Computed properties of ScNbP2 (Pmc21)

This crystal was modelled from ScNbB2 (Pmc21; itself made from TiB by substitution) by replacing B by P.

How was it computed?
We optimised the atoms and lattice with plane-wave r2SCAN in VASP, keeping the symmetry. We then ran PBE (GPAW) on the result. For comparison we relaxed it with PBEsol (VASP) and the machine-learned potential MACE-MPA-0.

Computing times, on virtual CPUs of a shared server
Method | k-points | One run
r2SCAN (VASP) | 10×7×5 | not given
r2SCAN (GPAW) | 10×7×5 | 7 min on 8 CPUs
PBEsol (VASP) | 10×7×5 | not given
PBE (GPAW) | 10×7×5 | 4.7 min on 2 CPUs
MS2 (VASP) | 10×7×5 | not given
MACE-MPA-0 | n/a | under 1 s on 1 CPU
One run is the wall time to compute the 8-atom cell from scratch, at fixed geometry with those k-points, plus any analysis of its bands, orbitals and charges, which differs between methods.

The cell's proportions changed by 37% as it relaxed. The density of states is a broadened average over interpolated bands, and can be 20% or more from the value at the Fermi level itself. The formation energy's elemental references include orthorhombic P.

Where are the atoms?
The crystal is orthorhombic (Pmc21). Its primitive cell in extended XYZ format, in Å:
8
Lattice="4.2399 0 0 0 4.8573 0 0 0 6.2357" pbc="T T T"
P 0 2.846 3.385
P 2.12 4.371 2.85
P 2.12 0.486 5.967
P 0 2.011 0.267
Sc 0 0.471 4.278
Sc 0 4.386 1.16
Nb 2.12 1.911 1.959
Nb 2.12 2.946 5.077

What is known of its stability?
At 0 K, MACE-MPA-0 finds no imaginary vibration in a supercell of 64 atoms.

What does the calculation predict?
Property | Method and value
Formation energy (eV/atom) | r2SCAN gives −0.969, PBEsol gives −1.008, MACE-MPA-0 gives −0.914
Volume per atom (Å³) | r2SCAN gives 16.05, PBEsol gives 15.53, MACE-MPA-0 gives 15.77
Bulk modulus (GPa) | MACE-MPA-0 gives 139
Density of states within 0.4 eV of E_F (states/eV per atom) | r2SCAN gives 0.51, PBEsol gives 0.54, PBE gives 0.56

It has no band gap in r2SCAN, and the states at the Fermi level are mainly Nb d and Sc d.